La2Mn10Ni (I4/mmm)

The starting structure is that of La2NiGa10 (I4/mmm), with Ga replaced by Mn.

VASP relaxed the atoms and the lattice in PBE, with PBE PAW potentials (Mn_pv, Ni_pv, La), a 520 eV cutoff, Gaussian smearing of 0.1 eV and 6×6×6 k-points along the computed cell's own vectors. The spins are collinear and spin–orbit coupling is left out, so no moment has an orbital part. An atom's moment is the part within a sphere round it, so the atoms' moments needn't add up to the cell's. In a test, such moments on V to Ni lay typically 0.2 to 0.4 μB from measured ordered moments. In a test, a search of spin orders like the one below ended with antiparallel spins for three in four known antiferromagnets, and with parallel ones for seven in eight ferromagnets.

Computing times, on virtual CPUs of a shared server
Method | k-points | Work | Runs | Total CPU time
PBE (VASP) | 6×6×6 | 1 cell of 13 atoms, relaxed | 9 | 56 h
A total includes any relaxation, mostly from another method's geometry, and further runs for band edges, spin states, other properties or references, whose cells and meshes can differ.

The PBE formation energy is against the pure elements, each relaxed by the same method, and has no fitted corrections. In a test on known compounds, such values lay typically 0.05 eV per atom from measured enthalpies, and over 0.18 in one case of ten.

The crystal is tetragonal, I4/mmm (No. 139), with a = 4.034 Å, c = 25.636 Å. These and the sites are of the conventional cell, and the computed one has 13 atoms.

Element | Site | Position | Spin moment in PBE (μB)
Mn | 4d | 0, 1/2, 1/4 | 0.09
Mn | 8g | 0, 1/2, 0.0536 | 3.12
Mn | 4e | 0, 0, 0.1073 | −2.52
Mn | 4e | 0, 0, 0.2080 | −0.07
Ni | 2b | 0, 0, 1/2 | 0.84
La | 4e | 0, 0, 0.3440 | 0.04

Property | Method and value
Net spin moment of the 13-atom cell | PBE gives 8.80 μB
Formation energy | PBE gives 0.255 eV/atom
Volume | PBE gives 16.04 Å³ per atom

In PBE the state given has antiparallel spins that don't cancel, and no gap or one of under 0.1 eV. Its spins started with sizes of 4 μB on Mn and 1.5 μB on Ni. The crystal was first relaxed from a start with parallel spins, and two other patterns of signs were then tried at that geometry. The first state is the one given. The nearest other had antiparallel spins that cancel, and lay within 1 meV per atom of Mn or Ni of it, above or below. So small a difference leaves the true order open. The relaxation kept the symmetry of the atoms and their starting spins. Any distortions of under 0.02 Å were then averaged out.

As the formation energy is positive, the crystal is unstable against its elements in this method.